Relaxed structures: SrRh6As4

One point defect at a time was put into SrRh6As4: Rh vacancy (11-fold site); As-on-Rh antisite (12-fold site); C interstitial. The perfect cell has 33 atoms. Its lattice was held, and the atoms relaxed.

SrRh6As4 (P-6m2), relaxed in r2SCAN:
{"group": "P-6m2", "cell": {"a": 7.247, "c": 3.831}, "sites": [["As", "1c", "1/3", "2/3", 0], ["As", "3k", 0.3814, 0.1907, 0.5], ["Rh", "3j", 0.5347, 0.0695, 0], ["Rh", "3k", 0.2021, 0.4043, 0.5], ["Sr", "1a", 0, 0, 0]]}

SrRh6As4 (P-6m2), relaxed in PBEsol:
{"group": "P-6m2", "cell": {"a": 7.192, "c": 3.814}, "sites": [["As", "1c", "1/3", "2/3", 0], ["As", "3k", 0.3824, 0.1912, 0.5], ["Rh", "3j", 0.5347, 0.0694, 0], ["Rh", "3k", 0.2022, 0.4045, 0.5], ["Sr", "1a", 0, 0, 0]]}

A neutral Rh vacancy (11-fold site) in SrRh6As4 (P-6m2), 33-atom cell, relaxed in r2SCAN:
32
Lattice="-3.6233 6.2757 3.8314 -3.6233 -6.2757 3.8314 7.2465 0 3.8314" pbc="T T T"
Rh 1.306 -3.294 3.831
As -3.508 -2.158 3.831
Sr 0.002 0 3.839
Rh -3.603 0.416 3.816
Rh 3.599 0.429 3.843
Rh -2.195 2.944 3.82
As -1.555 -5.088 5.739
As 1.525 -5.067 5.747
Rh -3.606 -3.739 5.746
Rh 3.611 -3.745 5.734
As 0.019 -2.374 5.745
Rh -5.022 -1.282 5.729
Rh 5.058 -1.283 5.748
As -5.181 1.17 5.749
As -2.096 1.213 5.747
As 5.184 1.191 5.747
As 3.634 3.879 5.74
Rh -1.42 5.004 5.747
Rh 1.426 5.005 5.742
Rh -2.198 -1.255 5.76
Rh 2.223 -1.286 5.766
As 2.081 1.189 5.755
Rh 0.002 2.539 5.753
As -3.617 3.891 5.755
Rh -1.402 -3.349 7.613
Rh 1.462 -3.363 7.678
As -3.614 -2.088 7.656
Sr -0.011 0.006 7.663
Rh -3.741 0.516 7.664
Rh 2.199 2.889 7.713
As 0.001 4.174 7.67
Sr 0.001 -0.002 11.487

A neutral Rh vacancy (11-fold site) in SrRh6As4 (P-6m2), 33-atom cell, relaxed in PBEsol:
32
Lattice="-3.5961 6.2285 3.8135 -3.5961 -6.2285 3.8135 7.1921 0 3.8135" pbc="T T T"
Rh 1.309 -3.273 3.813
As -3.468 -2.15 3.814
As 3.593 -2.085 3.819
Sr 0.006 0.008 3.821
Rh -3.575 0.413 3.803
Rh 3.575 0.427 3.822
Rh -2.178 2.919 3.805
As -1.541 -5.04 5.703
As 1.507 -5.026 5.718
Rh -3.584 -3.71 5.723
Rh 3.584 -3.717 5.704
As 0.013 -2.363 5.712
Rh -4.984 -1.273 5.698
Rh 2.206 -1.276 5.743
Rh 5.017 -1.27 5.718
Rh -2.181 -1.246 5.736
As -5.139 1.17 5.729
As -2.086 1.208 5.723
As 2.072 1.184 5.729
As 5.137 1.187 5.72
Rh 0.002 2.521 5.727
As 3.607 3.842 5.712
As -3.598 3.855 5.737
Rh -1.411 4.967 5.72
Rh 1.414 4.966 5.714
Rh -1.395 -3.327 7.584
Rh 1.451 -3.339 7.638
As -3.59 -2.069 7.622
Sr -0.008 0.004 7.627
Rh -3.703 0.503 7.627
Sr 3.592 6.22 7.62
Rh 2.184 2.871 7.67

A neutral As-on-Rh antisite (12-fold site) in SrRh6As4 (P-6m2), 33-atom cell, relaxed in r2SCAN:
33
Lattice="-3.6233 6.2757 3.8314 -3.6233 -6.2757 3.8314 7.2465 0 3.8314" pbc="T T T"
Rh 1.414 -3.358 3.833
As 3.603 -2.08 3.831
Sr -0.038 0.022 3.831
Rh 3.615 0.454 3.83
Rh 2.18 2.901 3.811
Rh -1.423 -3.338 3.851
Rh -2.166 2.929 3.851
As 0.066 4.114 3.961
As -1.559 -5.086 5.744
As 1.532 -5.068 5.747
Rh -3.632 -3.695 5.731
Rh 3.593 -3.741 5.708
As 0.002 -2.383 5.75
As -5.006 -1.294 5.747
Rh 2.182 -1.266 5.703
Rh 5.09 -1.238 5.694
As 5.199 1.22 5.715
As -5.162 1.373 5.749
As 3.477 3.784 5.745
As -3.595 3.911 5.742
Rh -2.24 -1.283 5.763
As -2.081 1.163 5.779
As 2.062 1.158 5.752
Rh -0.006 2.487 5.8
Rh -1.436 5.019 5.791
Rh 1.413 5.035 5.786
As 3.716 -2.115 7.533
Rh 1.458 -3.319 7.646
Sr -7.199 0.002 7.634
Rh 3.627 0.411 7.643
Sr 0.022 -0.042 7.691
Rh -3.643 0.397 7.68
Rh 2.182 2.924 7.663

A neutral As-on-Rh antisite (12-fold site) in SrRh6As4 (P-6m2), 33-atom cell, relaxed in PBEsol:
33
Lattice="-3.5961 6.2285 3.8135 -3.5961 -6.2285 3.8135 7.1921 0 3.8135" pbc="T T T"
Rh -1.409 -3.314 3.835
Rh 1.406 -3.335 3.812
As 3.579 -2.066 3.814
Sr -0.036 0.021 3.814
Rh 3.592 0.45 3.815
Rh -2.15 2.909 3.83
Rh 2.165 2.877 3.792
As 0.065 4.089 3.936
As -1.542 -5.045 5.718
As 1.514 -5.026 5.72
Rh -3.604 -3.667 5.706
Rh 3.568 -3.714 5.681
As 0.002 -2.37 5.723
As -4.981 -1.277 5.72
Rh -2.222 -1.274 5.735
Rh 2.169 -1.257 5.679
Rh 5.047 -1.232 5.669
As -2.071 1.16 5.747
As 2.051 1.156 5.725
As 5.152 1.214 5.693
As -5.114 1.352 5.723
As 3.464 3.753 5.718
As -3.571 3.874 5.716
Rh -0.006 2.474 5.771
Rh -1.423 4.979 5.762
Rh 1.404 4.995 5.759
As 3.683 -2.1 7.505
Rh 1.446 -3.291 7.613
Sr -7.15 0.004 7.601
Rh -3.619 0.393 7.641
Rh 3.598 0.407 7.611
Rh 2.168 2.9 7.627
Sr 0.017 -0.038 7.653

A neutral C interstitial in SrRh6As4 (P-6m2), 33-atom cell, relaxed in r2SCAN:
34
Lattice="-3.6233 6.2757 3.8314 -3.6233 -6.2757 3.8314 7.2465 0 3.8314" pbc="T T T"
C -3.612 -3.772 3.832
Rh -1.477 -3.289 3.829
As -3.612 -1.764 3.831
Sr -0.015 -0.047 3.848
Rh 3.721 0.428 3.836
Rh -3.612 0.557 3.831
Rh -2.161 2.934 3.828
Rh 2.229 2.881 3.833
As 0.009 4.164 3.845
Sr -3.612 6.142 3.831
As 1.518 -5.161 5.69
Rh 3.605 -3.891 5.727
As 0.011 -2.404 5.747
Rh 2.218 -1.275 5.708
Rh 5.052 -1.288 5.742
As -5.145 1.172 5.728
As 2.076 1.196 5.726
Rh 0.011 2.504 5.747
As 3.642 3.856 5.73
Rh 1.441 4.961 5.714
As -1.496 -5.161 5.804
Rh -3.582 -3.891 5.768
Rh -5.03 -1.288 5.753
Rh -2.196 -1.275 5.786
As -2.054 1.196 5.768
As 5.168 1.173 5.766
As -3.62 3.856 5.765
Rh -1.419 4.962 5.781
Sr 0.037 -0.047 7.646
As 0.013 4.164 7.649
Rh 1.5 -3.289 7.665
Rh -3.698 0.428 7.658
Rh -2.207 2.881 7.661
Rh 2.184 2.934 7.666

A neutral C interstitial in SrRh6As4 (P-6m2), 33-atom cell, relaxed in PBEsol:
34
Lattice="-3.5961 6.2285 3.8135 -3.5961 -6.2285 3.8135 7.1921 0 3.8135" pbc="T T T"
C -3.585 -3.786 3.814
Rh -1.476 -3.276 3.817
As -3.585 -1.769 3.813
Sr -0.013 -0.045 3.83
Rh 3.688 0.427 3.82
Rh -3.585 0.547 3.814
Rh -2.148 2.912 3.814
Rh 2.215 2.865 3.815
As 0.009 4.137 3.829
Sr -3.585 6.088 3.814
As 1.504 -5.11 5.665
Rh 3.581 -3.842 5.686
As 0.011 -2.391 5.72
Rh -4.992 -1.279 5.726
Rh 2.202 -1.265 5.681
Rh 5.014 -1.279 5.715
As -5.103 1.168 5.701
As -2.044 1.189 5.742
As 2.067 1.189 5.699
As 5.125 1.168 5.74
Rh 0.011 2.49 5.72
As -3.593 3.821 5.74
As 3.615 3.821 5.701
Rh 1.43 4.929 5.688
As -1.482 -5.11 5.776
Rh -3.558 -3.842 5.755
Rh -2.18 -1.265 5.759
Rh -1.408 4.929 5.753
Rh 1.498 -3.276 7.624
Sr 0.035 -0.045 7.61
Rh -3.666 0.427 7.621
Rh -2.193 2.865 7.626
Rh 2.17 2.912 7.627
As 0.013 4.137 7.612
